Relaxed structures from a DFT study of interstitial Cu in InP (F-43m)

They can include metastable forms and reference structures, such as a clean host or a free molecule. Learned potentials proposed many of the starting structures, and made any amorphous part.

A periodic cell (CuIn27P27, charge +1), relaxed in r2SCAN+rVV10:
55
Lattice="-8.8286 0 8.8286 0 8.8286 8.8286 -8.8286 8.8286 0" pbc="T T T"
In -0.007 0.001 0.008
In -5.888 5.894 0.014
In -5.875 2.941 2.945
In -8.8 5.883 2.938
In -2.942 5.875 2.946
In -5.886 8.798 2.942
P -4.408 4.404 4.413
P -7.351 7.344 4.424
P -10.291 10.288 4.415
In -5.882 0.006 5.886
In -8.802 2.924 5.892
In -2.941 2.939 5.875
In -11.615 5.906 5.897
In -5.878 5.873 5.881
In -0.015 5.891 5.888
In -8.821 8.82 5.882
In -2.936 8.801 5.892
In -5.902 11.62 5.903
P -13.233 10.293 7.345
P -10.298 13.23 7.342
P -7.352 4.41 7.356
P -4.417 7.343 7.356
P -10.282 7.401 7.41
P -7.4 10.278 7.406
In -5.89 2.925 8.805
In -8.821 5.877 8.823
In -2.933 5.879 8.804
In -5.875 8.82 8.824
In -11.792 8.86 8.862
In -8.854 11.799 8.857
P -10.293 4.412 10.298
P -13.232 7.341 10.304
P -7.404 7.401 10.284
P -16.166 10.282 10.3
P -10.32 10.326 10.323
P -4.413 10.292 10.296
P -13.232 13.22 10.261
P -7.338 13.234 10.301
P -10.291 16.154 10.294
In -5.898 5.904 11.621
In -2.91 8.827 11.738
In -17.651 11.749 11.746
In -8.859 8.86 11.792
In -11.796 11.796 11.796
P -10.3 7.344 13.236
P -13.226 10.257 13.234
P -7.341 10.291 13.237
P -10.257 13.219 13.234
P -16.143 13.25 13.262
P -13.245 16.143 13.251
Cu -14.315 14.323 14.32
P -13.257 13.255 16.145
P -10.295 10.287 16.173
P -16.186 16.184 16.186
In -11.75 11.755 17.65

A periodic cell (CuIn27P27, charge -1), relaxed in r2SCAN+rVV10:
55
Lattice="-8.8286 0 8.8286 0 8.8286 8.8286 -8.8286 8.8286 0" pbc="T T T"
In -2.936 2.933 0.013
In -5.855 5.849 0.081
In -2.948 5.893 2.944
In -5.885 2.932 2.951
P -4.431 4.43 4.421
P -7.373 7.392 4.4
P -10.336 10.323 4.384
In -8.824 2.934 5.891
In -2.962 2.938 5.88
In -11.691 5.856 5.916
In -5.897 5.935 5.875
In -0.073 5.867 5.873
In -8.852 8.884 5.857
In -5.872 11.716 5.903
P -7.354 4.434 7.344
P -10.275 7.389 7.355
P -4.418 7.387 7.359
P -13.251 10.283 7.352
P -7.376 10.296 7.372
P -10.336 13.228 7.374
In -5.894 2.94 8.811
In -8.828 5.899 8.829
In -2.938 5.924 8.834
In -11.777 8.821 8.828
In -5.868 8.875 8.849
In -8.839 11.78 8.835
In -8.779 17.575 8.797
P -10.291 4.438 10.31
P -13.25 7.382 10.325
P -7.358 7.382 10.288
P -16.221 10.321 10.261
P -10.305 10.289 10.298
P -4.389 10.295 10.345
P -13.229 13.233 10.267
P -7.381 13.229 10.333
P -10.312 16.227 10.296
In -5.901 5.872 11.705
In -14.749 8.882 11.744
In -8.837 8.828 11.776
In -17.629 11.785 11.802
In -11.768 11.783 11.763
In -8.849 14.749 11.753
In -11.802 17.574 11.838
P -10.324 7.377 13.249
P -13.234 10.297 13.222
P -7.356 10.283 13.25
P -10.271 13.231 13.222
P -16.143 13.281 13.284
P -13.306 16.067 13.318
In -11.762 8.875 14.734
Cu -14.712 14.677 14.731
In -14.726 17.632 14.72
P -16.124 16.063 16.138
P -10.265 10.297 16.212
P -13.242 13.252 16.185

A periodic cell (CuIn27P27, atomic moments summing to 0.5 μB), relaxed in r2SCAN+rVV10:
55
Lattice="-8.8286 0 8.8286 0 8.8286 8.8286 -8.8286 8.8286 0" pbc="T T T"
In -2.911 2.903 0.009
In -5.859 5.86 0.053
P -4.407 4.408 4.406
P -7.349 7.355 4.398
P -10.301 10.292 4.39
In -5.872 0.016 5.869
In -8.817 2.933 5.882
In -2.933 2.933 5.865
In -11.699 5.863 5.9
In -5.876 5.894 5.869
In -0.052 5.867 5.863
In -8.825 8.836 5.857
In -5.873 11.701 5.884
P -7.344 4.414 7.339
P -4.401 7.352 7.348
P -13.227 10.293 7.346
P -10.275 7.367 7.356
P -7.359 10.275 7.362
P -10.306 13.222 7.357
In -5.882 2.936 8.806
In -8.819 5.878 8.816
In -11.763 8.828 8.819
In -5.859 8.833 8.826
In -8.819 11.77 8.819
In -11.759 14.72 8.824
P -10.283 4.413 10.298
P -13.223 7.362 10.302
P -7.358 7.365 10.278
P -16.178 10.284 10.263
P -10.291 10.295 10.289
P -4.389 10.275 10.316
P -13.228 13.224 10.275
P -7.355 13.22 10.308
P -10.287 16.185 10.285
In -5.893 5.871 11.704
In -11.764 5.879 11.764
In -14.717 8.836 11.752
In -8.822 8.83 11.76
In -17.633 11.744 11.755
In -11.763 11.772 11.759
In -5.867 11.757 11.763
In -8.825 14.72 11.755
In -11.763 17.597 11.787
P -10.302 7.364 13.225
P -13.221 10.279 13.222
P -7.35 10.292 13.23
P -10.275 13.224 13.225
P -16.157 13.244 13.254
P -13.272 16.106 13.278
In -11.754 8.836 14.719
Cu -14.69 14.651 14.707
P -16.12 16.101 16.125
P -10.262 10.276 16.187
P -13.233 13.227 16.18
In -17.614 17.592 17.629

A periodic cell (CuIn27P27, charge +1), relaxed in r2SCAN+rVV10:
55
Lattice="-8.8286 0 8.8286 0 8.8286 8.8286 -8.8286 8.8286 0" pbc="T T T"
In -0.015 0.021 0.019
In -2.941 2.942 0.014
In -5.89 5.889 0.071
In -2.941 0.012 2.942
In -0.008 2.943 2.943
In -8.826 5.889 2.948
In -5.894 8.819 2.949
In -5.885 2.951 2.951
In -2.953 5.884 2.954
P -4.417 4.411 4.421
P -7.359 7.35 4.419
P -10.301 10.299 4.427
In -5.888 0.07 5.889
In -8.822 2.945 5.893
In -2.949 2.949 5.887
In -11.697 5.883 5.889
In -5.887 5.887 5.885
In -0.074 5.893 5.89
In -8.827 8.822 5.883
In -2.947 8.822 5.895
In -5.887 11.683 5.887
P -7.352 4.411 7.355
P -4.416 7.349 7.357
P -10.289 7.365 7.376
P -13.231 10.305 7.372
P -7.372 10.279 7.375
P -10.311 13.231 7.37
In -5.89 2.947 8.824
In -8.821 5.877 8.823
In -2.947 5.893 8.827
In -11.767 8.835 8.836
In -5.881 8.818 8.825
In -8.831 11.774 8.829
P -10.301 4.424 10.306
P -13.229 7.366 10.311
P -7.373 7.365 10.29
P -16.176 10.302 10.309
P -10.298 10.302 10.301
P -4.426 10.296 10.304
P -13.233 13.227 10.29
P -7.368 13.229 10.312
P -10.302 16.178 10.307
In -5.888 5.886 11.698
In -8.833 8.835 11.768
In -11.771 11.771 11.77
P -10.311 7.369 13.231
P -13.229 10.279 13.23
P -7.369 10.306 13.232
P -10.288 13.223 13.235
P -16.152 13.267 13.284
P -13.267 16.151 13.272
Cu -14.726 14.731 14.711
P -10.304 10.301 16.183
P -13.278 13.264 16.154
P -16.169 16.165 16.172

A periodic cell (CuIn27P27, charge +1), relaxed in r2SCAN+rVV10:
55
Lattice="-8.8286 0 8.8286 0 8.8286 8.8286 -8.8286 8.8286 0" pbc="T T T"
In -0.069 2.952 2.924
In -3.004 5.89 2.929
P -4.447 4.361 4.37
P -7.365 7.358 4.404
P -10.341 10.274 4.377
Cu -5.381 8.326 5.356
In -0.005 5.848 5.848
In -2.98 2.907 5.854
In -5.948 5.717 5.873
In -8.882 8.832 5.867
In -5.926 11.764 5.859
P -10.338 7.336 7.315
P -4.463 7.353 7.293
P -13.284 10.271 7.321
P -7.399 10.292 7.333
P -10.328 13.213 7.305
P -7.434 4.371 7.366
In -5.907 2.924 8.787
In -8.892 5.889 8.813
In -2.948 5.851 8.786
In -11.805 8.811 8.779
In -5.931 8.823 8.803
In -0.025 8.792 8.788
In -8.868 11.769 8.807
In -2.995 11.777 8.816
In -5.918 14.684 8.773
P -13.275 7.326 10.237
P -16.269 10.327 10.24
P -10.36 4.418 10.284
P -7.377 7.324 10.258
P -10.324 10.257 10.259
P -4.443 10.269 10.263
P -13.272 13.219 10.26
P -7.374 13.221 10.268
P -10.332 16.17 10.266
In -14.776 8.846 11.582
In -5.913 5.867 11.734
In -8.836 8.805 11.721
In -2.984 8.808 11.741
In -5.924 11.728 11.727
In -11.77 11.755 11.705
In -8.855 14.686 11.718
P -10.288 7.313 13.194
P -13.277 10.253 13.222
P -7.389 10.27 13.209
P -16.205 13.211 13.196
P -10.328 13.221 13.212
P -13.276 16.158 13.206
In -11.622 8.836 14.694
In -5.918 8.803 14.674
In -8.854 11.751 14.664
In -11.807 14.7 14.674
P -13.269 13.218 16.141
P -16.215 16.158 16.147
P -10.302 10.322 16.199

A periodic cell (CuIn64P64, charge +1), relaxed in r2SCAN+rVV10:
129
Lattice="-11.7714 0 11.7714 0 11.7714 11.7714 -11.7714 11.7714 0" pbc="T T T"
In -0.012 0.013 0.011
In -2.944 2.946 0.008
In -8.841 8.844 0.033
In -2.942 0.011 2.941
In -0.009 2.945 2.942
In -5.883 2.951 2.944
In -8.829 5.893 2.948
In -2.947 5.886 2.945
In -11.776 8.837 2.949
In -5.89 8.832 2.949
In -8.836 11.779 2.949
P -4.421 4.423 4.419
P -7.361 7.364 4.417
P -10.301 10.303 4.416
P -13.245 13.247 4.42
In -5.859 0.006 5.856
In -8.828 2.952 5.887
In -2.946 2.95 5.881
In -11.768 5.891 5.887
In -5.891 5.894 5.89
In -14.693 8.837 5.881
In -8.832 8.834 5.891
In -2.95 8.832 5.888
In -11.772 11.774 5.885
In -5.89 11.771 5.889
In -8.836 14.696 5.881
P -7.36 4.419 7.359
P -10.303 7.362 7.361
P -4.418 7.363 7.36
P -13.241 10.308 7.363
P -7.362 10.305 7.361
P -16.192 13.243 7.358
P -10.307 13.243 7.363
P -13.24 16.195 7.359
In -8.839 0.037 8.838
In -11.777 2.951 8.834
In -5.889 2.952 8.827
In -14.692 5.882 8.835
In -8.832 5.892 8.831
In -2.949 5.892 8.827
In -17.514 8.849 8.841
In -11.77 8.834 8.832
In -5.891 8.833 8.831
In -0.035 8.843 8.838
In -14.706 11.785 8.826
In -8.834 11.772 8.833
In -2.95 11.779 8.835
In -11.784 14.709 8.826
In -5.881 14.695 8.836
In -8.846 17.518 8.843
P -10.301 4.417 10.3
P -13.24 7.365 10.307
P -7.361 7.362 10.302
P -16.165 10.342 10.34
P -10.306 10.307 10.305
P -4.417 10.303 10.3
P -13.248 13.25 10.306
P -7.364 13.243 10.306
P -19.13 13.257 10.304
P -16.187 16.189 10.296
P -10.34 16.167 10.339
P -13.254 19.132 10.305
In -8.835 2.951 11.776
In -17.634 5.867 11.771
In -11.772 5.886 11.771
In -5.887 5.89 11.766
In -14.705 8.83 11.783
In -8.832 8.834 11.769
In -2.95 8.837 11.775
In -17.674 11.797 11.793
In -11.774 11.778 11.773
In -5.886 11.774 11.771
In -14.721 14.723 11.775
In -8.827 14.708 11.783
In -11.794 17.676 11.793
P -13.246 4.422 13.245
P -16.193 7.364 13.24
P -10.308 7.365 13.24
P -13.247 10.311 13.246
P -7.363 10.308 13.24
P -22.074 13.249 13.247
P -10.307 13.25 13.247
P -4.42 13.247 13.244
P -19.125 16.187 13.239
P -7.36 16.196 13.239
P -16.186 19.127 13.24
P -13.247 22.074 13.246
P -19.131 10.309 13.254
P -16.188 13.256 13.253
P -13.254 16.19 13.253
P -10.306 19.133 13.252
In -8.836 5.881 14.69
In -11.784 8.83 14.704
In -5.882 8.836 14.691
In -14.721 11.778 14.72
In -8.827 11.785 14.704
In -17.662 14.725 14.723
In -11.776 14.723 14.72
In -14.724 17.663 14.724
P -13.241 7.364 16.191
P -16.188 10.301 16.188
P -10.34 10.342 16.164
P -19.127 13.243 16.186
P -7.36 13.243 16.19
P -13.254 13.256 16.187
P -22.06 16.182 16.179
P -16.199 16.2 16.198
P -10.297 16.19 16.186
P -19.117 19.115 16.153
P -13.241 19.129 16.186
P -16.178 22.059 16.177
In -8.843 8.847 17.513
In -11.774 5.865 17.631
In -11.794 11.797 17.672
In -14.724 14.726 17.661
In -17.669 17.67 17.667
P -13.255 10.309 19.129
P -16.187 13.242 19.126
P -10.305 13.256 19.129
P -19.115 16.157 19.115
P -13.24 16.188 19.125
P -22.052 19.149 19.146
P -16.155 19.115 19.115
P -19.145 22.055 19.143
Cu -20.21 20.216 20.209
P -19.148 19.15 22.049
P -13.248 13.25 22.073
P -16.18 16.183 22.059
P -22.075 22.077 22.072

A periodic cell (CuIn27P27, charge +1), relaxed in HSE06:
55
Lattice="-8.8286 0 8.8286 0 8.8286 8.8286 -8.8286 8.8286 0" pbc="T T T"
In -0.005 0.002 0.007
In -5.89 5.894 0.023
In -2.908 0.006 2.908
In -5.879 2.942 2.945
In -8.805 5.882 2.939
In -2.944 5.882 2.947
In -5.887 8.805 2.942
P -4.408 4.404 4.413
P -7.353 7.345 4.423
P -10.293 10.291 4.418
In -5.887 0.017 5.889
In -8.807 2.931 5.888
In -2.943 2.94 5.881
In -11.623 5.902 5.898
In -5.879 5.875 5.883
In -0.02 5.893 5.891
In -8.821 8.823 5.879
In -2.937 8.805 5.89
In -5.9 11.625 5.9
P -10.296 13.229 7.35
P -7.352 4.407 7.356
P -4.416 7.346 7.357
P -10.276 7.386 7.396
P -13.234 10.292 7.352
P -7.386 10.274 7.392
In -11.742 2.92 8.83
In -5.886 2.931 8.809
In -8.82 5.873 8.822
In -2.936 5.88 8.808
In -11.781 8.849 8.85
In -5.875 8.821 8.824
In -8.845 11.785 8.847
P -10.295 4.416 10.3
P -13.233 7.349 10.302
P -7.392 7.386 10.28
P -16.166 10.285 10.297
P -10.314 10.315 10.317
P -4.415 10.293 10.296
P -13.231 13.223 10.271
P -7.346 13.23 10.3
P -10.291 16.157 10.295
In -5.898 5.901 11.628
In -8.829 2.916 11.741
In -8.848 8.85 11.783
In -11.788 11.786 11.789
P -10.297 7.349 13.236
P -13.23 10.262 13.235
P -7.349 10.293 13.237
P -10.266 13.222 13.234
P -13.243 16.158 13.249
P -16.16 13.245 13.259
Cu -14.322 14.328 14.327
P -10.293 10.286 16.172
P -13.255 13.248 16.162
P -16.184 16.184 16.188

A periodic cell (CuIn27P27, net moment 1 μB), relaxed in HSE06:
55
Lattice="-8.8286 0 8.8286 0 8.8286 8.8286 -8.8286 8.8286 0" pbc="T T T"
In -2.909 2.901 0.013
In -5.862 5.864 0.047
In -5.867 2.931 2.935
In -8.818 11.737 2.926
P -4.407 4.41 4.407
P -7.348 7.354 4.399
P -10.299 10.288 4.4
In -5.874 0.013 5.871
In -2.933 2.934 5.867
In -11.704 5.866 5.888
In -5.878 5.892 5.872
In -0.045 5.871 5.865
In -8.824 8.832 5.862
In -5.872 11.703 5.879
P -7.343 4.409 7.343
P -4.403 7.351 7.348
P -13.229 10.29 7.344
P -10.281 7.358 7.354
P -7.355 10.278 7.359
P -10.303 13.224 7.354
In -5.879 2.934 8.809
In -8.816 5.879 8.815
In -11.763 8.827 8.817
In -5.862 8.83 8.826
In -8.82 11.769 8.819
In -11.756 14.721 8.823
In -8.802 17.606 8.816
P -10.28 4.413 10.293
P -13.222 7.357 10.299
P -7.354 7.357 10.284
P -16.176 10.289 10.272
P -10.293 10.294 10.292
P -4.396 10.278 10.31
P -13.227 13.226 10.275
P -7.352 13.221 10.305
P -10.287 16.18 10.287
In -5.885 5.872 11.709
In -11.761 5.875 11.762
In -14.715 8.833 11.751
In -8.82 8.828 11.76
In -11.764 11.773 11.761
In -8.825 14.72 11.754
In -11.752 17.608 11.774
P -10.298 7.358 13.225
P -13.221 10.278 13.224
P -7.348 10.289 13.23
P -16.165 13.237 13.243
P -10.274 13.222 13.226
P -13.267 16.123 13.271
In -11.753 8.831 14.718
In -8.815 11.76 14.71
Cu -14.693 14.655 14.706
P -16.13 16.117 16.134
P -10.269 10.281 16.183
P -13.225 13.222 16.182

A periodic cell (CuIn27P27, charge -1), relaxed in HSE06:
55
Lattice="-8.8286 0 8.8286 0 8.8286 8.8286 -8.8286 8.8286 0" pbc="T T T"
In -2.921 2.904 0.032
In -5.864 5.863 0.043
In -5.885 2.943 2.941
In -8.815 11.75 2.959
P -4.424 4.427 4.417
P -7.366 7.378 4.406
P -10.328 10.315 4.397
In -2.946 2.948 5.881
In -11.731 5.865 5.91
In -5.896 5.915 5.881
In -0.04 5.88 5.875
In -8.852 8.867 5.859
In -5.881 11.725 5.895
P -7.36 4.426 7.351
P -10.29 7.375 7.353
P -4.417 7.377 7.357
P -13.248 10.3 7.352
P -7.374 10.291 7.369
P -10.319 13.245 7.371
In -5.893 2.947 8.825
In -8.837 5.896 8.83
In -2.933 5.924 8.843
In -11.781 8.83 8.822
In -5.868 8.865 8.846
In -8.835 11.787 8.832
In -8.795 17.589 8.818
P -10.29 4.427 10.312
P -13.248 7.371 10.313
P -7.359 7.373 10.29
P -16.204 10.314 10.273
P -10.305 10.296 10.297
P -4.399 10.292 10.339
P -13.236 13.245 10.286
P -7.373 13.245 10.318
P -10.309 16.23 10.295
In -5.904 5.88 11.737
In -14.742 8.867 11.749
In -8.855 14.755 11.748
In -11.772 5.893 11.768
In -8.83 8.833 11.776
In -11.772 11.786 11.767
In -11.781 17.583 11.821
P -10.315 7.372 13.247
P -13.236 10.293 13.231
P -7.357 10.298 13.248
P -10.286 13.244 13.229
P -16.176 13.252 13.257
P -13.309 16.099 13.312
In -11.759 8.866 14.736
In -8.838 11.772 14.718
Cu -14.713 14.66 14.728
In -14.719 17.648 14.716
P -16.124 16.102 16.132
P -10.271 10.299 16.207
P -13.222 13.213 16.211

A periodic cell (CuIn27P27, charge +1), relaxed in DD-RSH-CAM:
55
Lattice="-8.8286 0 8.8286 0 8.8286 8.8286 -8.8286 8.8286 0" pbc="T T T"
In -2.891 2.889 0.016
In -5.869 5.869 0.071
In -2.898 0.004 2.901
In -5.872 2.938 2.942
In -0.009 2.893 2.896
In -8.816 5.876 2.944
In -2.94 5.872 2.942
In -5.876 8.813 2.944
P -4.404 4.4 4.408
P -7.345 7.34 4.409
P -10.289 10.285 4.415
In -5.871 0.068 5.873
In -8.816 2.946 5.878
In -2.938 2.94 5.876
In -11.699 5.881 5.891
In -5.875 5.878 5.877
In -0.066 5.873 5.872
In -8.812 8.813 5.871
In -2.942 8.813 5.878
In -5.88 11.697 5.885
P -7.344 4.406 7.346
P -4.405 7.341 7.348
P -10.277 7.359 7.365
P -13.221 10.3 7.364
P -7.36 10.275 7.363
P -10.3 13.218 7.362
In -5.874 2.948 8.816
In -8.814 5.87 8.814
In -2.941 5.877 8.818
In -11.757 8.825 8.824
In -5.871 8.812 8.813
In -8.822 11.758 8.823
P -10.288 4.408 10.294
P -13.217 7.357 10.304
P -7.364 7.359 10.279
P -16.154 10.273 10.278
P -10.293 10.293 10.296
P -4.411 10.282 10.294
P -13.226 13.226 10.293
P -7.359 13.216 10.306
P -10.276 16.155 10.28
In -5.887 5.884 11.698
In -8.823 8.826 11.759
In -11.762 11.762 11.764
P -10.3 7.357 13.221
P -13.226 10.282 13.229
P -7.361 10.3 13.224
P -16.192 13.224 13.232
P -10.289 13.225 13.231
P -13.231 16.183 13.235
Cu -14.638 14.636 14.639
P -10.274 10.271 16.161
P -13.226 13.22 16.202
P -16.143 16.14 16.151
In -17.638 17.641 17.642

A periodic cell (CuIn27P27, net moment 1 μB), relaxed in DD-RSH-CAM:
55
Lattice="-8.8286 0 8.8286 0 8.8286 8.8286 -8.8286 8.8286 0" pbc="T T T"
In -2.906 2.897 0.017
In -5.862 5.864 0.051
In -5.867 2.931 2.936
In -8.82 11.734 2.924
P -4.407 4.41 4.408
P -7.348 7.354 4.399
P -10.301 10.29 4.399
In -5.874 0.013 5.871
In -8.814 2.932 5.882
In -2.934 2.934 5.867
In -11.701 5.866 5.888
In -5.878 5.893 5.872
In -0.047 5.871 5.865
In -8.825 8.832 5.86
In -5.872 11.697 5.879
P -7.343 4.41 7.342
P -4.403 7.352 7.348
P -13.229 10.29 7.344
P -10.279 7.36 7.354
P -7.356 10.276 7.36
P -10.304 13.224 7.354
In -5.879 2.934 8.808
In -8.816 5.878 8.814
In -11.763 8.827 8.816
In -5.86 8.83 8.827
In -8.82 11.77 8.819
In -11.756 14.721 8.823
In -8.804 17.606 8.819
P -10.28 4.414 10.294
P -13.222 7.358 10.301
P -7.355 7.359 10.282
P -16.176 10.29 10.27
P -10.293 10.295 10.291
P -4.395 10.278 10.313
P -13.228 13.226 10.274
P -7.353 13.221 10.307
P -10.288 16.18 10.286
In -5.885 5.873 11.707
In -11.761 5.874 11.763
In -14.718 8.834 11.75
In -8.82 8.828 11.761
In -11.764 11.774 11.76
In -8.826 14.721 11.753
In -11.749 17.608 11.773
P -10.3 7.359 13.225
P -13.22 10.275 13.222
P -7.348 10.29 13.23
P -16.169 13.232 13.24
P -10.273 13.222 13.225
P -13.262 16.127 13.265
In -11.753 8.832 14.72
Cu -14.693 14.656 14.706
P -16.136 16.122 16.14
P -10.266 10.281 16.183
P -13.221 13.217 16.186

A periodic cell (CuIn27P27, charge -1), relaxed in DD-RSH-CAM:
55
Lattice="-8.8286 0 8.8286 0 8.8286 8.8286 -8.8286 8.8286 0" pbc="T T T"
In -2.909 2.897 0.046
In -5.864 5.858 0.049
In -5.885 2.942 2.946
In -8.819 11.747 2.953
P -4.426 4.429 4.419
P -7.369 7.382 4.403
P -10.328 10.321 4.399
In -2.95 2.947 5.881
In -11.725 5.861 5.911
In -5.898 5.919 5.878
In -0.042 5.881 5.878
In -8.855 8.867 5.858
In -5.88 11.715 5.897
P -7.36 4.429 7.348
P -13.252 10.295 7.348
P -10.29 7.373 7.353
P -4.419 7.381 7.356
P -7.377 10.289 7.37
P -10.322 13.245 7.369
In -5.893 2.947 8.819
In -8.835 5.895 8.827
In -2.936 5.925 8.839
In -11.784 8.828 8.82
In -5.868 8.866 8.847
In -8.837 11.788 8.832
In -8.803 17.599 8.828
P -10.288 4.435 10.314
P -13.247 7.369 10.313
P -7.36 7.373 10.291
P -16.203 10.319 10.269
P -10.307 10.295 10.296
P -4.402 10.291 10.344
P -13.239 13.246 10.283
P -7.373 13.242 10.32
P -10.311 16.226 10.292
In -5.901 5.881 11.736
In -14.743 8.868 11.746
In -8.855 14.754 11.748
In -11.774 5.892 11.772
In -8.83 8.833 11.776
In -11.773 11.788 11.764
In -11.766 17.592 11.817
P -10.313 7.371 13.246
P -13.235 10.292 13.227
P -16.183 13.241 13.25
P -10.285 13.242 13.227
P -7.355 10.293 13.25
P -13.286 16.114 13.291
In -11.758 8.866 14.735
In -8.835 11.772 14.717
Cu -14.71 14.666 14.73
In -14.719 17.639 14.717
P -10.27 10.3 16.204
P -13.214 13.198 16.22
P -16.145 16.116 16.155

A periodic cell (CuIn27P27, charge +1), relaxed in HSE06:
55
Lattice="-8.8286 0 8.8286 0 8.8286 8.8286 -8.8286 8.8286 0" pbc="T T T"
In -2.904 2.903 0.01
In -5.871 5.871 0.067
In -2.907 0.002 2.909
In -5.869 2.938 2.94
In -0.005 2.906 2.908
In -8.815 5.876 2.942
In -2.937 5.868 2.941
In -5.876 8.813 2.941
P -4.406 4.402 4.41
P -7.344 7.34 4.406
P -10.285 10.28 4.415
In -5.871 0.064 5.874
In -8.812 2.939 5.879
In -2.936 2.938 5.87
In -11.691 5.881 5.885
In -5.877 5.877 5.879
In -0.063 5.873 5.874
In -8.811 8.81 5.875
In -2.939 8.812 5.879
In -5.88 11.69 5.883
P -7.345 4.4 7.349
P -4.403 7.339 7.347
P -10.281 7.359 7.367
P -13.217 10.299 7.359
P -7.361 10.276 7.364
P -10.301 13.217 7.359
In -5.876 2.939 8.815
In -8.811 5.874 8.812
In -2.938 5.878 8.816
In -11.76 8.827 8.828
In -5.873 8.81 8.812
In -8.823 11.762 8.825
P -10.285 4.409 10.289
P -13.217 7.352 10.306
P -7.363 7.36 10.283
P -16.163 10.277 10.286
P -10.294 10.295 10.296
P -4.412 10.279 10.291
P -13.226 13.222 10.285
P -7.355 13.216 10.306
P -10.279 16.161 10.285
In -5.882 5.882 11.691
In -8.826 8.828 11.76
In -11.764 11.764 11.764
P -10.301 7.353 13.221
P -13.224 10.278 13.229
P -7.357 10.297 13.222
P -16.172 13.235 13.244
P -10.283 13.22 13.23
P -13.241 16.168 13.245
Cu -14.644 14.642 14.644
P -16.143 16.14 16.149
P -10.28 10.276 16.167
P -13.238 13.233 16.179
In -17.641 17.645 17.645

A periodic cell (CuIn27P27, charge +1), relaxed in DD-RSH-CAM:
55
Lattice="-8.8286 0 8.8286 0 8.8286 8.8286 -8.8286 8.8286 0" pbc="T T T"
In -2.898 2.897 0.009
In -5.867 5.87 0.067
In -2.9 0.001 2.902
In -5.867 2.934 2.938
In -0.004 2.899 2.902
In -8.812 5.873 2.945
In -2.935 5.865 2.938
In -5.873 8.811 2.945
P -4.405 4.401 4.41
P -7.343 7.341 4.409
P -10.283 10.278 4.413
In -5.869 0.06 5.871
In -8.811 2.94 5.877
In -2.934 2.934 5.869
In -11.693 5.881 5.886
In -5.877 5.875 5.879
In -0.063 5.871 5.87
In -8.81 8.811 5.878
In -2.942 8.811 5.876
In -5.88 11.695 5.884
P -7.346 4.401 7.349
P -4.405 7.341 7.347
P -10.281 7.359 7.367
P -13.219 10.297 7.358
P -7.359 10.278 7.363
P -10.3 13.217 7.357
In -5.875 2.941 8.813
In -8.812 5.876 8.812
In -2.941 5.875 8.814
In -17.652 8.826 8.827
In -11.759 8.828 8.828
In -5.876 8.811 8.812
In -8.822 11.763 8.824
P -10.282 4.407 10.288
P -13.217 7.352 10.306
P -7.364 7.36 10.283
P -16.154 10.275 10.284
P -10.293 10.297 10.295
P -4.41 10.277 10.289
P -13.228 13.223 10.288
P -7.353 13.216 10.305
P -10.276 16.151 10.282
In -5.883 5.883 11.693
In -8.826 8.829 11.759
In -11.765 11.766 11.765
P -10.301 7.353 13.22
P -13.226 10.282 13.23
P -7.356 10.296 13.222
P -16.174 13.229 13.237
P -10.285 13.222 13.232
P -13.233 16.169 13.237
Cu -14.673 14.672 14.672
P -10.279 10.274 16.159
P -13.231 13.227 16.182
P -16.156 16.149 16.162
